Relaxed structures: CaAu6Si2

One point defect at a time was put into CaAu6Si2: Si vacancy; Si-on-Au antisite (8-fold site). The perfect cell has 36 atoms. Its lattice was held, and the atoms relaxed.

CaAu6Si2 (P4/mmm), relaxed in r2SCAN:
{"group": "P4/mmm", "cell": {"a": 4.375, "c": 8.602}, "sites": [["Au", "1b", 0, 0, 0.5], ["Au", "1d", 0.5, 0.5, 0.5], ["Au", "4i", 0, 0.5, 0.2714], ["Ca", "1a", 0, 0, 0], ["Si", "2h", 0.5, 0.5, 0.1364]]}

CaAu6Si2 (P4/mmm), relaxed in r2SCAN+SOC:
{"group": "P4/mmm", "cell": {"a": 4.36, "c": 8.593}, "sites": [["Au", "1b", 0, 0, 0.5], ["Au", "1d", 0.5, 0.5, 0.5], ["Au", "4i", 0, 0.5, 0.2725], ["Ca", "1a", 0, 0, 0], ["Si", "2h", 0.5, 0.5, 0.1369]]}

A neutral Si vacancy in CaAu6Si2 (P4/mmm), 36-atom cell, relaxed in r2SCAN:
{"group": "I4mm", "cell": {"a": 8.75, "c": 17.203}, "sites": [["Au", "2a", 0, 0, 0.0049], ["Au", "2a", 0, 0, 0.4967], ["Au", "4b", 0, 0.5, 0.4998], ["Au", "8c", 0.2491, 0.2491, 0.001], ["Au", "8d", 0, 0.2388, 0.1165], ["Au", "8d", 0, 0.2485, 0.8853], ["Au", "8d", 0, 0.2497, 0.6133], ["Au", "8d", 0, 0.2527, 0.3867], ["Ca", "8c", 0.2449, 0.2449, 0.2487], ["Si", "2a", 0, 0, 0.3206], ["Si", "2a", 0, 0, 0.6813], ["Si", "2a", 0, 0, 0.8177], ["Si", "4b", 0, 0.5, 0.1786], ["Si", "4b", 0, 0.5, 0.3173]]}

A neutral Si vacancy in CaAu6Si2 (P4/mmm), 36-atom cell, relaxed in PBEsol:
{"group": "I4mm", "cell": {"a": 8.671, "c": 17.094}, "sites": [["Au", "2a", 0, 0, 0.0029], ["Au", "2a", 0, 0, 0.498], ["Au", "4b", 0, 0.5, 0.0002], ["Au", "8c", 0.2494, 0.2494, 0.0011], ["Au", "8d", 0, 0.2378, 0.1156], ["Au", "8d", 0, 0.2496, 0.8872], ["Au", "8d", 0, 0.25, 0.6121], ["Au", "8d", 0, 0.2503, 0.3873], ["Ca", "8c", 0.2463, 0.2463, 0.2488], ["Si", "2a", 0, 0, 0.3159], ["Si", "2a", 0, 0, 0.6816], ["Si", "2a", 0, 0, 0.8189], ["Si", "4b", 0, 0.5, 0.1784], ["Si", "4b", 0, 0.5, 0.3177]]}

A neutral Si-on-Au antisite (8-fold site) in CaAu6Si2 (P4/mmm), 36-atom cell, relaxed in r2SCAN:
36
Lattice="8.7497 0 0 0 -8.7497 0 -4.3749 -4.3749 -8.6017" pbc="T T T"
Ca 4.375 -13.112 -8.584
Ca 4.375 -8.762 -8.584
Si -2.259 -10.937 -7.43
Si 2.259 -10.937 -7.43
Si -2.198 -6.562 -7.416
Si 2.198 -6.562 -7.416
Au 0 -10.937 -6.315
Au -2.12 -8.758 -6.287
Au 2.12 -8.758 -6.287
Au 0 -6.562 -6.253
Au -2.12 -4.367 -6.287
Au 2.12 -4.367 -6.287
Au 4.375 -6.562 -6.239
Si 4.375 -10.937 -5.944
Au 4.375 -8.923 -4.455
Au 4.375 -4.201 -4.455
Au 0 -8.742 -4.26
Au -2.196 -6.562 -4.317
Au 2.196 -6.562 -4.317
Au 0 -4.382 -4.26
Au -2.104 -2.187 -4.282
Au 2.104 -2.187 -4.282
Au 4.375 -6.562 -2.459
Au 2.255 -8.75 -2.344
Au 6.494 -8.75 -2.344
Au 0 -6.562 -2.345
Au 2.255 -4.375 -2.344
Au 6.494 -4.375 -2.344
Au 0 -2.187 -2.296
Au 4.375 -2.187 -2.241
Si 2.187 -6.562 -1.201
Si 6.562 -6.562 -1.201
Si 2.169 -2.187 -1.152
Si 6.581 -2.187 -1.152
Ca 4.375 -8.726 -0.01
Ca 4.375 -4.399 -0.01

A neutral Si-on-Au antisite (8-fold site) in CaAu6Si2 (P4/mmm), 36-atom cell, relaxed in PBEsol:
36
Lattice="8.6708 0 0 0 -8.6708 0 -4.3354 -4.3354 -8.5469" pbc="T T T"
Ca 4.335 -12.987 -8.529
Ca 4.335 -8.69 -8.529
Si -2.232 -10.839 -7.382
Si 2.232 -10.839 -7.382
Si -2.175 -6.503 -7.368
Si 2.175 -6.503 -7.368
Au 0 -10.839 -6.25
Au -2.117 -8.68 -6.221
Au 2.117 -8.68 -6.221
Au 0 -6.503 -6.195
Au 4.335 -6.503 -6.189
Au -2.117 -4.326 -6.221
Au 2.117 -4.326 -6.221
Si 4.335 -10.839 -5.866
Au 4.335 -8.797 -4.393
Au 4.335 -4.209 -4.393
Au -2.167 -6.503 -4.292
Au 2.167 -6.503 -4.292
Au -2.122 -2.168 -4.266
Au 2.122 -2.168 -4.266
Au 0 -8.676 -4.244
Au 0 -4.331 -4.244
Au 4.335 -6.503 -2.452
Au 2.216 -8.671 -2.352
Au 6.455 -8.671 -2.352
Au 0 -6.503 -2.354
Au 2.216 -4.335 -2.352
Au 6.455 -4.335 -2.352
Au 0 -2.168 -2.313
Au 4.335 -2.168 -2.266
Si 2.173 -6.503 -1.197
Si 6.498 -6.503 -1.197
Si 2.152 -2.168 -1.153
Si 6.519 -2.168 -1.153
Ca 4.335 -8.65 -0.009
Ca 4.335 -4.356 -0.009

A neutral Si-on-Au antisite (8-fold site) in CaAu6Si2 (P4/mmm), 36-atom cell, relaxed in r2SCAN+SOC:
36
Lattice="8.7207 0 0 0 -8.7207 0 -4.3603 -4.3603 -8.5928" pbc="T T T"
Ca 4.36 -13.067 -8.577
Ca 4.36 -8.734 -8.577
Si -2.246 -10.901 -7.42
Si 2.246 -10.901 -7.42
Si -2.191 -6.54 -7.405
Si 2.191 -6.54 -7.405
Au 0 -10.901 -6.294
Au -2.112 -8.729 -6.272
Au 2.112 -8.729 -6.272
Au -2.112 -4.352 -6.272
Au 2.112 -4.352 -6.272
Au 0 -6.54 -6.239
Au 4.36 -6.54 -6.227
Si 4.36 -10.901 -5.934
Au 4.36 -8.892 -4.451
Au 4.36 -4.189 -4.451
Au 0 -8.715 -4.252
Au -2.187 -6.54 -4.313
Au 2.187 -6.54 -4.313
Au 0 -4.366 -4.252
Au -2.104 -2.18 -4.277
Au 2.104 -2.18 -4.277
Au 4.36 -6.54 -2.461
Au 0 -6.54 -2.351
Au 2.252 -8.72 -2.35
Au 6.468 -8.72 -2.35
Au 2.252 -4.361 -2.35
Au 6.468 -4.361 -2.35
Au 0 -2.18 -2.303
Au 4.36 -2.18 -2.247
Si 2.179 -6.54 -1.203
Si 6.542 -6.54 -1.203
Si 2.161 -2.18 -1.156
Si 6.56 -2.18 -1.156
Ca 4.36 -8.698 -0.008
Ca 4.36 -4.383 -0.008
